Relaxed structures: TlInSe3

In TlInSe3, every Se atom was replaced by S or Te. Each began in the structure of TlInSe3, and the atoms and the lattice relaxed within its symmetry.

TlInS3 (R3m), held on the lattice of TlInSe3, relaxed in PBE+D3(BJ) (GPAW):
{"group": "R3m", "cell": {"a": 4.046, "c": 26.484}, "sites": [["In", "3a", 0, 0, 0.4003], ["S", "3a", 0, 0, 0.0035], ["S", "3a", 0, 0, 0.22], ["S", "3a", 0, 0, 0.7769], ["Tl", "3a", 0, 0, 0.5993]]}
